Relaxed structures: Ta2NbN3

The amount of V in Ta2NbN3 was varied, by putting it in place of one Ta atom (6-fold site) in cells of 36 and 12 atoms. In each cell the atoms and the lattice relaxed.

Ta2NbN3 (P-62c), relaxed in r2SCAN (VASP):
{"group": "P-62c", "cell": {"a": 5.215, "c": 5.827}, "sites": [["N", "6g", 0, 0.3906, 0], ["Nb", "2c", "1/3", "2/3", 0.25], ["Ta", "2a", 0, 0, 0], ["Ta", "2d", "1/3", "2/3", 0.75]]}

Ta2NbN3 (P-62c), relaxed in WC (GPAW):
{"group": "P-62c", "cell": {"a": 5.189, "c": 5.796}, "sites": [["N", "6g", 0, 0.3921, 0], ["Nb", "2c", "1/3", "2/3", 0.25], ["Ta", "2a", 0, 0, 0], ["Ta", "2d", "1/3", "2/3", 0.75]]}

V substituting for Ta (6-fold site) in Ta2NbN3 (P-62c), 8.33% V, relaxed in r2SCAN (VASP):
{"group": "R3", "cell": {"a": 9.012, "c": 17.401}, "sites": [["N", "9b", 0.2016, 0.0723, 0.5011], ["N", "9b", 0.2016, 0.0726, 0.6654], ["N", "9b", 0.2027, 0.4629, 0.6664], ["N", "9b", 0.2029, 0.0728, 0.3338], ["N", "9b", 0.203, 0.4633, 0.4997], ["N", "9b", 0.2032, 0.0732, 0.1667], ["Nb", "3a", 0, 0, 0.0833], ["Nb", "3a", 0, 0, 0.4186], ["Nb", "3a", 0, 0, 0.7481], ["Nb", "9b", 0.0029, 0.3347, 0.25], ["Ta", "3a", 0, 0, 0.2505], ["Ta", "3a", 0, 0, 0.9162], ["Ta", "9b", 0.0003, 0.3336, 0.4167], ["Ta", "9b", 0.0012, 0.6672, 0.3336], ["Ta", "9b", 0.0015, 0.6671, 0.1664], ["V", "3a", 0, 0, 0.5834]]}

V substituting for Ta (6-fold site) in Ta2NbN3 (P-62c), 8.33% V, relaxed in PBE (VASP):
{"group": "R3", "cell": {"a": 9.045, "c": 17.446}, "sites": [["N", "9b", 0.2013, 0.072, 0.8346], ["N", "9b", 0.2014, 0.0723, 0.9987], ["N", "9b", 0.2026, 0.4631, 0.9998], ["N", "9b", 0.2027, 0.0725, 0.6672], ["N", "9b", 0.2029, 0.4634, 0.8331], ["N", "9b", 0.2031, 0.4635, 0.1667], ["Nb", "3a", 0, 0, 0.0814], ["Nb", "3a", 0, 0, 0.4166], ["Nb", "3a", 0, 0, 0.752], ["Nb", "9b", 0.0028, 0.3347, 0.5833], ["Ta", "3a", 0, 0, 0.2495], ["Ta", "3a", 0, 0, 0.5838], ["Ta", "9b", 0.0003, 0.3336, 0.75], ["Ta", "9b", 0.0012, 0.6671, 0.6668], ["Ta", "9b", 0.0014, 0.6671, 0.4998], ["V", "3a", 0, 0, 0.9167]]}

V substituting for Ta (6-fold site) in Ta2NbN3 (P-62c), 8.33% V, relaxed in LDA (SIESTA):
{"group": "R3", "cell": {"a": 8.915, "c": 17.176}, "sites": [["N", "9b", 0.201, 0.0717, 0.8346], ["N", "9b", 0.201, 0.072, 0.9986], ["N", "9b", 0.2026, 0.4633, 0.9998], ["N", "9b", 0.2028, 0.0725, 0.6671], ["N", "9b", 0.2029, 0.4636, 0.833], ["N", "9b", 0.2031, 0.4635, 0.1667], ["Nb", "3a", 0, 0, 0.0816], ["Nb", "3a", 0, 0, 0.4167], ["Nb", "3a", 0, 0, 0.7518], ["Nb", "9b", 0.0024, 0.3347, 0.5833], ["Ta", "3a", 0, 0, 0.2496], ["Ta", "3a", 0, 0, 0.5838], ["Ta", "9b", 0.0004, 0.3336, 0.75], ["Ta", "9b", 0.0013, 0.6671, 0.6667], ["Ta", "9b", 0.0015, 0.667, 0.4999], ["V", "3a", 0, 0, 0.9167]]}

V substituting for Ta (6-fold site) in Ta2NbN3 (P-62c), 25% V, relaxed in r2SCAN (VASP):
{"group": "P-6", "cell": {"a": 5.173, "c": 5.75}, "sites": [["N", "6l", 0.0571, 0.331, 0.2535], ["Nb", "1a", 0, 0, 0], ["Nb", "1d", "1/3", "2/3", 0.5], ["Ta", "1c", "1/3", "2/3", 0], ["Ta", "2i", "2/3", "1/3", 0.2481], ["V", "1b", 0, 0, 0.5]]}

V substituting for Ta (6-fold site) in Ta2NbN3 (P-62c), 25% V, relaxed in PBE (VASP):
{"group": "P-6", "cell": {"a": 5.192, "c": 5.764}, "sites": [["N", "6l", 0.0574, 0.3306, 0.2536], ["Nb", "1a", 0, 0, 0], ["Nb", "1d", "1/3", "2/3", 0.5], ["Ta", "1c", "1/3", "2/3", 0], ["Ta", "2i", "2/3", "1/3", 0.2483], ["V", "1b", 0, 0, 0.5]]}

V substituting for Ta (6-fold site) in Ta2NbN3 (P-62c), 25% V, relaxed in WC (GPAW):
{"group": "P-6", "cell": {"a": 5.148, "c": 5.716}, "sites": [["N", "6l", 0.0583, 0.3304, 0.2537], ["Nb", "1a", 0, 0, 0], ["Nb", "1d", "1/3", "2/3", 0.5], ["Ta", "1c", "1/3", "2/3", 0], ["Ta", "2i", "2/3", "1/3", 0.2491], ["V", "1b", 0, 0, 0.5]]}

V substituting for Ta (6-fold site) in Ta2NbN3 (P-62c), 25% V, relaxed in LDA (SIESTA):
{"group": "P-6", "cell": {"a": 5.118, "c": 5.674}, "sites": [["N", "6l", 0.0575, 0.33, 0.2538], ["Nb", "1a", 0, 0, 0], ["Nb", "1d", "1/3", "2/3", 0.5], ["Ta", "1c", "1/3", "2/3", 0], ["Ta", "2i", "2/3", "1/3", 0.249], ["V", "1b", 0, 0, 0.5]]}
